Magnetic moments of KTlCoO2 (C2/c)

The starting structure is that of KNaZnO2 (C2/c), with Zn replaced by Co, and Na replaced by Tl.

VASP relaxed the atoms and the lattice in PBE+U, with PBE PAW potentials (O, K_sv, Co, Tl_d), a 520 eV cutoff, Gaussian smearing of 0.05 eV, U = 3.32 eV on Co d and 4×3×2 k-points along the computed cell's own vectors. r2SCAN was run once at that geometry, with no U, from the same starting spins. The spins are collinear and spin–orbit coupling is left out, so no moment has an orbital part. An atom's moment is the part within a sphere round it, so the atoms' moments needn't add up to the cell's. In a test, such moments on V to Ni lay typically 0.2 to 0.4 μB from measured ordered moments. In a test, a search of spin orders like the one below ended with antiparallel spins for three in four known antiferromagnets, and with parallel ones for seven in eight ferromagnets.

Computing times, on virtual CPUs of a shared server
Method | k-points | Work | Runs | Total CPU time
PBE+U (VASP) | 4×3×2 | 1 cell of 20 atoms, relaxed | 12 | 9.6 h
r2SCAN (VASP) | 4×3×2 | 1 cell of 20 atoms, fixed geometry | 1 | 89 min
A total includes any relaxation, mostly from another method's geometry, and further runs for band edges, spin states, other properties or references, whose cells and meshes can differ.

A machine-learned potential finds that the relaxed structure, once disturbed, distorts and gains about 6 meV per atom or more. The atoms moved far, or the cell changed much in shape, as it relaxed. So its bonds may not be those of the starting structure. The PBE+U formation energy is against the pure elements, each relaxed by the same method but with no U on Co. It includes the fitted corrections of Wang et al. (2021) that the Materials Project uses: −0.687 eV for each O and −1.638 eV for each Co. In a test on known compounds, such values lay typically 0.05 eV per atom from measured enthalpies, and over 0.18 in one case of ten. It doesn't show whether the crystal is stable against other compounds.

The crystal is monoclinic (C2/c). Its 20-atom cell in extended XYZ format, in Å:
20
Lattice="-4.04 0 3.6275 0.5267 -7.4278 3.8272 5.6202 7.4278 7.8543" pbc="T T T"
O 1.204 -1.145 4.399
O -2.171 -1.145 5.069
O -0.816 1.145 6.213
O -0.151 1.145 3.255
O 2.258 -1.145 12.054
O 2.922 -1.145 9.096
O 4.278 1.145 10.24
O 0.902 1.145 10.91
K -0.483 -5.714 4.734
K 2.063 -1.714 6.748
K 0.043 1.714 8.561
K 2.59 5.714 10.575
Co -0.483 -0.196 4.734
Co 1.537 0.196 2.92
Co 0.57 -0.196 12.389
Co 2.59 0.196 10.575
Tl -2.503 -2.88 6.548
Tl 0.043 -4.548 8.561
Tl 2.063 4.548 6.748
Tl 4.61 2.88 8.761

Spin moments in μB, in the same order of atoms:
PBE+U: −0.01 −0.01 0.01 0.01 0.01 0.01 −0.01 −0.01 0.00 0.00 0.00 0.00 2.61 −2.61 −2.61 2.61 0.01 −0.01 −0.01 0.01
r2SCAN: −0.01 −0.01 0.01 0.01 0.01 0.01 −0.01 −0.01 0.00 0.00 0.00 0.00 2.54 −2.54 −2.54 2.54 0.01 −0.01 −0.01 0.01

Net spin moment of the 20-atom cell: PBE+U gives 0.00 μB, r2SCAN gives 0.00 μB
Formation energy: PBE+U gives −1.175 eV/atom
Volume: PBE+U gives 25.81 Å³ per atom

In PBE+U the state given has antiparallel spins that cancel, and a gap at the computed k-points. Its spins started with sizes of 4 μB on Co. The cell was doubled to hold this order. The crystal was first relaxed from a start with parallel spins, and two other patterns of signs were then tried at that geometry. The lower lay 20 meV per atom of Co below the first state, so it was relaxed in its turn and is the one given. The first had parallel spins, with a net moment of 12.00 μB for this cell. An order that wasn't tried may lie lower. The relaxation kept the symmetry of the atoms and their starting spins. Any distortions of under 0.02 Å were then averaged out.